Relaxed structures: MgZn3O4

A uniaxial stress strained MgZn3O4 along [010]. Positive strain is tensile. Indices refer to the conventional cell of the ordered crystal (Amm2). On the cubic axes of the simpler crystal in which Mg and Zn aren't told apart, [010] is of the type <110>. The atoms and the rest of the lattice relaxed, so that the only stress is the imposed one.

MgZn3O4 (Amm2), relaxed in vdW-DF-cx (SIESTA):
{"group": "Amm2", "cell": {"a": 3.256, "b": 6.486, "c": 9.114}, "sites": [["Mg", "2b", 0.5, 0, 0.9989], ["O", "2a", 0, 0, 0.3754], ["O", "2a", 0, 0, 0.8756], ["O", "4e", 0.5, 0.2498, 0.1251], ["Zn", "2b", 0.5, 0, 0.5004], ["Zn", "4d", 0, 0.2486, 0.7498]]}

MgZn3O4 (Amm2), -0.8% uniaxial strain along [010], relaxed in r2SCAN (VASP):
{"group": "Amm2", "cell": {"a": 3.226, "b": 6.401, "c": 9.153}, "sites": [["Mg", "2b", 0.5, 0, 0.9993], ["O", "2a", 0, 0, 0.3746], ["O", "2a", 0, 0, 0.8782], ["O", "4e", 0.5, 0.2484, 0.1245], ["Zn", "2b", 0.5, 0, 0.5], ["Zn", "4d", 0, 0.2467, 0.7494]]}

MgZn3O4 (Amm2), -0.8% uniaxial strain along [010], relaxed in PBEsol (VASP):
{"group": "Amm2", "cell": {"a": 3.232, "b": 6.4, "c": 9.143}, "sites": [["Mg", "2b", 0.5, 0, 0.9984], ["O", "2a", 0, 0, 0.3753], ["O", "2a", 0, 0, 0.8771], ["O", "4e", 0.5, 0.2485, 0.1249], ["Zn", "2b", 0.5, 0, 0.5004], ["Zn", "4d", 0, 0.2476, 0.7494]]}

MgZn3O4 (Amm2), -0.8% uniaxial strain along [010], relaxed in vdW-DF-cx (SIESTA):
{"group": "Amm2", "cell": {"a": 3.25, "b": 6.433, "c": 9.186}, "sites": [["Mg", "2b", 0.5, 0, 0.999], ["O", "2a", 0, 0, 0.3753], ["O", "2a", 0, 0, 0.8765], ["O", "4e", 0.5, 0.2499, 0.6255], ["Zn", "2b", 0.5, 0, 0.4994], ["Zn", "4d", 0, 0.248, 0.7494]]}

MgZn3O4 (Amm2), -1.6% uniaxial strain along [010], relaxed in r2SCAN (VASP):
{"group": "Amm2", "cell": {"a": 3.222, "b": 6.35, "c": 9.218}, "sites": [["Mg", "2b", 0.5, 0, 0.9989], ["O", "2a", 0, 0, 0.375], ["O", "2a", 0, 0, 0.8785], ["O", "4e", 0.5, 0.2483, 0.1249], ["Zn", "2b", 0.5, 0, 0.4996], ["Zn", "4d", 0, 0.2468, 0.7491]]}

MgZn3O4 (Amm2), -1.6% uniaxial strain along [010], relaxed in PBEsol (VASP):
{"group": "Amm2", "cell": {"a": 3.228, "b": 6.348, "c": 9.205}, "sites": [["Mg", "2b", 0.5, 0, 0.998], ["O", "2a", 0, 0, 0.3759], ["O", "2a", 0, 0, 0.8773], ["O", "4e", 0.5, 0.2483, 0.1253], ["Zn", "2b", 0.5, 0, 0.5002], ["Zn", "4d", 0, 0.2477, 0.749]]}

MgZn3O4 (Amm2), -1.6% uniaxial strain along [010], relaxed in vdW-DF-cx (SIESTA):
{"group": "Amm2", "cell": {"a": 3.246, "b": 6.381, "c": 9.251}, "sites": [["Mg", "2b", 0.5, 0, 0.9983], ["O", "2a", 0, 0, 0.3761], ["O", "2a", 0, 0, 0.8764], ["O", "4e", 0.5, 0.2497, 0.1258], ["Zn", "2b", 0.5, 0, 0.4996], ["Zn", "4d", 0, 0.2486, 0.749]]}

MgZn3O4 (Amm2), -2.4% uniaxial strain along [010], relaxed in r2SCAN (VASP):
{"group": "Amm2", "cell": {"a": 3.218, "b": 6.298, "c": 9.278}, "sites": [["Mg", "2b", 0.5, 0, 0.9984], ["O", "2a", 0, 0, 0.3756], ["O", "2a", 0, 0, 0.8787], ["O", "4e", 0.5, 0.2481, 0.1252], ["Zn", "2b", 0.5, 0, 0.4994], ["Zn", "4d", 0, 0.247, 0.7487]]}

MgZn3O4 (Amm2), -2.4% uniaxial strain along [010], relaxed in vdW-DF-cx (SIESTA):
{"group": "Amm2", "cell": {"a": 3.241, "b": 6.329, "c": 9.315}, "sites": [["Mg", "2b", 0.5, 0, 0.9979], ["O", "2a", 0, 0, 0.3765], ["O", "2a", 0, 0, 0.8768], ["O", "4e", 0.5, 0.2497, 0.1261], ["Zn", "2b", 0.5, 0, 0.4993], ["Zn", "4d", 0, 0.2486, 0.7486]]}

MgZn3O4 (Amm2), -2.4% uniaxial strain along [010], other dimensions held, relaxed in r2SCAN (VASP):
{"group": "Amm2", "cell": {"a": 3.231, "b": 6.298, "c": 9.089}, "sites": [["Mg", "2b", 0.5, 0, 0.9982], ["O", "2a", 0, 0, 0.3759], ["O", "2a", 0, 0, 0.8792], ["O", "4e", 0.5, 0.248, 0.1255], ["Zn", "2b", 0.5, 0, 0.4989], ["Zn", "4d", 0, 0.2472, 0.7484]]}

MgZn3O4 (Amm2), -2.4% uniaxial strain along [010], other dimensions held, relaxed in PBEsol (VASP):
{"group": "Amm2", "cell": {"a": 3.236, "b": 6.296, "c": 9.079}, "sites": [["Mg", "2b", 0.5, 0, 0.9975], ["O", "2a", 0, 0, 0.3765], ["O", "2a", 0, 0, 0.8782], ["O", "4e", 0.5, 0.2482, 0.1259], ["Zn", "2b", 0.5, 0, 0.4994], ["Zn", "4d", 0, 0.2477, 0.7483]]}

MgZn3O4 (Amm2), -2.4% uniaxial strain along [010], other dimensions held, relaxed in vdW-DF-cx (SIESTA):
{"group": "Amm2", "cell": {"a": 3.256, "b": 6.329, "c": 9.114}, "sites": [["Mg", "2b", 0.5, 0, 0.9963], ["O", "2a", 0, 0, 0.3779], ["O", "2a", 0, 0, 0.8762], ["O", "4e", 0.5, 0.2482, 0.1264], ["Zn", "2b", 0.5, 0, 0.5004], ["Zn", "4d", 0, 0.2495, 0.7481]]}
